Relaxed structures: Ag12AlSn3

The amount of Au in Ag12AlSn3 was varied, by putting it in place of one Ag atom (site 1 of 5) in cells of 32 and 16 atoms. In each cell the atoms and the lattice relaxed.

Ag12AlSn3 (P4/mmm), relaxed in HISS+SOC (doubtful: the k-mesh, or the interpolation on it, may be too coarse):
{"group": "P4/mmm", "cell": {"a": 4.195, "c": 16.767}, "sites": [["Ag", "1a", 0, 0, 0], ["Ag", "1b", 0, 0, 0.5], ["Ag", "2g", 0, 0, 0.2449], ["Ag", "4i", 0, 0.5, 0.1168], ["Ag", "4i", 0, 0.5, 0.3721], ["Al", "1c", 0.5, 0.5, 0], ["Sn", "1d", 0.5, 0.5, 0.5], ["Sn", "2h", 0.5, 0.5, 0.2445]]}

Ag12AlSn3 (P4/mmm), relaxed in HSE06 (doubtful: the k-mesh, or the interpolation on it, may be too coarse):
{"group": "P4/mmm", "cell": {"a": 4.204, "c": 16.792}, "sites": [["Ag", "1a", 0, 0, 0], ["Ag", "1b", 0, 0, 0.5], ["Ag", "2g", 0, 0, 0.2446], ["Ag", "4i", 0, 0.5, 0.1163], ["Ag", "4i", 0, 0.5, 0.372], ["Al", "1c", 0.5, 0.5, 0], ["Sn", "1d", 0.5, 0.5, 0.5], ["Sn", "2h", 0.5, 0.5, 0.2443]]}

Au substituting for Ag (site 1 of 5) in Ag12AlSn3 (P4/mmm), 4.17% Au, relaxed in r2SCAN (doubtful: differences from other cells or methods may come from unequal k-meshes, smearings or other settings):
{"group": "I4/mmm", "cell": {"a": 5.914, "c": 33.439}, "sites": [["Ag", "2b", 0, 0, 0.5], ["Ag", "4e", 0, 0, 0.1225], ["Ag", "4e", 0, 0, 0.2499], ["Ag", "4e", 0, 0, 0.378], ["Ag", "16m", 0.2494, 0.2494, 0.4417], ["Ag", "16m", 0.2497, 0.2497, 0.314], ["Al", "4c", 0, 0.5, 0], ["Au", "2a", 0, 0, 0], ["Sn", "4d", 0, 0.5, 0.25], ["Sn", "8g", 0, 0.5, 0.1224]]}

Au substituting for Ag (site 1 of 5) in Ag12AlSn3 (P4/mmm), 4.17% Au, relaxed in PBEsol (doubtful: differences from other cells or methods may come from unequal k-meshes, smearings or other settings):
{"group": "I4/mmm", "cell": {"a": 5.849, "c": 33.077}, "sites": [["Ag", "2b", 0, 0, 0.5], ["Ag", "4e", 0, 0, 0.1225], ["Ag", "4e", 0, 0, 0.2499], ["Ag", "4e", 0, 0, 0.3779], ["Ag", "16m", 0.2495, 0.2495, 0.4414], ["Ag", "16m", 0.2498, 0.2498, 0.3139], ["Al", "4c", 0, 0.5, 0], ["Au", "2a", 0, 0, 0], ["Sn", "4d", 0, 0.5, 0.25], ["Sn", "8g", 0, 0.5, 0.1227]]}

Au substituting for Ag (site 1 of 5) in Ag12AlSn3 (P4/mmm), 8.33% Au, relaxed in r2SCAN (doubtful: the k-mesh, or the interpolation on it, may be too coarse):
{"group": "P4/mmm", "cell": {"a": 4.159, "c": 16.902}, "sites": [["Ag", "1b", 0, 0, 0.5], ["Ag", "2g", 0, 0, 0.2455], ["Ag", "4i", 0, 0.5, 0.1172], ["Ag", "4i", 0, 0.5, 0.3725], ["Al", "1c", 0.5, 0.5, 0], ["Au", "1a", 0, 0, 0], ["Sn", "1d", 0.5, 0.5, 0.5], ["Sn", "2h", 0.5, 0.5, 0.2452]]}

Au substituting for Ag (site 1 of 5) in Ag12AlSn3 (P4/mmm), 8.33% Au, relaxed in PBEsol (doubtful: the k-mesh, or the interpolation on it, may be too coarse):
{"group": "P4/mmm", "cell": {"a": 4.117, "c": 16.68}, "sites": [["Ag", "1b", 0, 0, 0.5], ["Ag", "2g", 0, 0, 0.2454], ["Ag", "4i", 0, 0.5, 0.1177], ["Ag", "4i", 0, 0.5, 0.3725], ["Al", "1c", 0.5, 0.5, 0], ["Au", "1a", 0, 0, 0], ["Sn", "1d", 0.5, 0.5, 0.5], ["Sn", "2h", 0.5, 0.5, 0.2456]]}

Au substituting for Ag (site 1 of 5) in Ag12AlSn3 (P4/mmm), 8.33% Au, relaxed in HISS+SOC (doubtful: the k-mesh, or the interpolation on it, may be too coarse):
{"group": "P4/mmm", "cell": {"a": 4.166, "c": 16.944}, "sites": [["Ag", "1b", 0, 0, 0.5], ["Ag", "2g", 0, 0, 0.2455], ["Ag", "4i", 0, 0.5, 0.1175], ["Ag", "4i", 0, 0.5, 0.3723], ["Al", "1c", 0.5, 0.5, 0], ["Au", "1a", 0, 0, 0], ["Sn", "1d", 0.5, 0.5, 0.5], ["Sn", "2h", 0.5, 0.5, 0.2453]]}

Au substituting for Ag (site 1 of 5) in Ag12AlSn3 (P4/mmm), 8.33% Au, relaxed in HSE06 (doubtful: the k-mesh, or the interpolation on it, may be too coarse):
{"group": "P4/mmm", "cell": {"a": 4.177, "c": 16.973}, "sites": [["Ag", "1b", 0, 0, 0.5], ["Ag", "2g", 0, 0, 0.2455], ["Ag", "4i", 0, 0.5, 0.1173], ["Ag", "4i", 0, 0.5, 0.3724], ["Al", "1c", 0.5, 0.5, 0], ["Au", "1a", 0, 0, 0], ["Sn", "1d", 0.5, 0.5, 0.5], ["Sn", "2h", 0.5, 0.5, 0.2453]]}
